Relaxed structures: Pd2AuIn

In Pd2AuIn, every Pd atom was replaced by Ni or Ag. Each began in the structure of Pd2AuIn, and the atoms and the lattice relaxed within its symmetry.

Pd2AuIn (P4/mmm), relaxed in revTPSS (VASP):
{"group": "P4/mmm", "cell": {"a": 4.11, "c": 3.853}, "sites": [["Au", "1a", 0, 0, 0], ["In", "1c", 0.5, 0.5, 0], ["Pd", "2e", 0, 0.5, 0.5]]}

Pd2AuIn (P4/mmm), relaxed in r2SCAN-L (VASP):
{"group": "P4/mmm", "cell": {"a": 4.177, "c": 3.909}, "sites": [["Au", "1a", 0, 0, 0], ["In", "1c", 0.5, 0.5, 0], ["Pd", "2e", 0, 0.5, 0.5]]}

Ni2AuIn (P4/mmm), relaxed in LDA (GPAW):
{"group": "P4/mmm", "cell": {"a": 3.953, "c": 3.522}, "sites": [["Au", "1a", 0, 0, 0], ["In", "1c", 0.5, 0.5, 0], ["Ni", "2e", 0, 0.5, 0.5]]}

Ni2AuIn (P4/mmm), relaxed in r2SCAN-L (VASP):
{"group": "P4/mmm", "cell": {"a": 4.038, "c": 3.609}, "sites": [["Au", "1a", 0, 0, 0], ["In", "1c", 0.5, 0.5, 0], ["Ni", "2e", 0, 0.5, 0.5]]}

Ag2AuIn (P4/mmm), relaxed in LDA (GPAW):
{"group": "P4/mmm", "cell": {"a": 4.038, "c": 4.222}, "sites": [["Ag", "2e", 0, 0.5, 0.5], ["Au", "1a", 0, 0, 0], ["In", "1c", 0.5, 0.5, 0]]}

Ag2AuIn (P4/mmm), relaxed in revTPSS (VASP):
{"group": "P4/mmm", "cell": {"a": 4.076, "c": 4.28}, "sites": [["Ag", "2e", 0, 0.5, 0.5], ["Au", "1a", 0, 0, 0], ["In", "1c", 0.5, 0.5, 0]]}

Ag2AuIn (P4/mmm), relaxed in r2SCAN-L (VASP):
{"group": "P4/mmm", "cell": {"a": 4.137, "c": 4.424}, "sites": [["Ag", "2e", 0, 0.5, 0.5], ["Au", "1a", 0, 0, 0], ["In", "1c", 0.5, 0.5, 0]]}

Ni2AuIn (P4/mmm), held on the lattice of Pd2AuIn, spin-polarized, relaxed in r2SCAN (VASP):
{"group": "P4/mmm", "cell": {"a": 4.144, "c": 3.886}, "sites": [["Au", "1a", 0, 0, 0], ["In", "1c", 0.5, 0.5, 0], ["Ni", "2e", 0, 0.5, 0.5]]}

Ni2AuIn (P4/mmm), held on the lattice of Pd2AuIn, spin-polarized, relaxed in PBEsol (VASP):
{"group": "P4/mmm", "cell": {"a": 4.108, "c": 3.85}, "sites": [["Au", "1a", 0, 0, 0], ["In", "1c", 0.5, 0.5, 0], ["Ni", "2e", 0, 0.5, 0.5]]}

Ni2AuIn (P4/mmm), held on the lattice of Pd2AuIn, spin-polarized, relaxed in LDA (GPAW):
{"group": "P4/mmm", "cell": {"a": 4.072, "c": 3.824}, "sites": [["Au", "1a", 0, 0, 0], ["In", "1c", 0.5, 0.5, 0], ["Ni", "2e", 0, 0.5, 0.5]]}

Ni2AuIn (P4/mmm), held on the lattice of Pd2AuIn, spin-polarized, relaxed in r2SCAN-L (VASP):
{"group": "P4/mmm", "cell": {"a": 4.177, "c": 3.909}, "sites": [["Au", "1a", 0, 0, 0], ["In", "1c", 0.5, 0.5, 0], ["Ni", "2e", 0, 0.5, 0.5]]}
